Relaxed structures: Pt2GeSi

Biaxial strain was applied to Pt2GeSi in the (001) plane. Positive strain is tensile. Indices refer to the conventional cell of the ordered crystal (P21/m). The atoms and the rest of the lattice relaxed, so that the only stress is the imposed one.

Pt2GeSi (P21/m), -0.5% biaxial strain in the (001) plane, relaxed in PBEsol (Quantum ESPRESSO):
{"group": "P2_1/m", "cell": {"a": 5.624, "b": 3.618, "c": 6.067, "beta": 90.22}, "sites": [["Ge", "2e", 0.3176, 0.75, 0.914], ["Pt", "2e", 0.0032, 0.75, 0.2054], ["Pt", "2e", 0.497, 0.75, 0.3187], ["Si", "2e", 0.1828, 0.25, 0.4181]]}

Pt2GeSi (P21/m), +0.5% biaxial strain in the (001) plane, relaxed in PBEsol (Quantum ESPRESSO):
{"group": "P2_1/m", "cell": {"a": 5.68, "b": 3.655, "c": 6.003, "beta": 90.38}, "sites": [["Ge", "2e", 0.3172, 0.75, 0.9118], ["Pt", "2e", 0.0043, 0.75, 0.2053], ["Pt", "2e", 0.498, 0.75, 0.3183], ["Si", "2e", 0.1829, 0.25, 0.4165]]}

Pt2GeSi (P21/m), +1% biaxial strain in the (001) plane, relaxed in PBEsol (Quantum ESPRESSO):
{"group": "P2_1/m", "cell": {"a": 5.708, "b": 3.673, "c": 5.972, "beta": 90.46}, "sites": [["Ge", "2e", 0.317, 0.75, 0.9108], ["Pt", "2e", 0.0049, 0.75, 0.2052], ["Pt", "2e", 0.4985, 0.75, 0.3181], ["Si", "2e", 0.1828, 0.25, 0.4157]]}

Pt2GeSi (P21/m), +1% biaxial strain in the (001) plane, other dimensions held, relaxed in PBEsol (Quantum ESPRESSO):
{"group": "P2_1/m", "cell": {"a": 5.708, "b": 3.673, "c": 6.034, "beta": 90.3}, "sites": [["Ge", "2e", 0.3163, 0.75, 0.9117], ["Pt", "2e", 0.006, 0.75, 0.2067], ["Pt", "2e", 0.4996, 0.75, 0.3181], ["Si", "2e", 0.1838, 0.25, 0.4166]]}
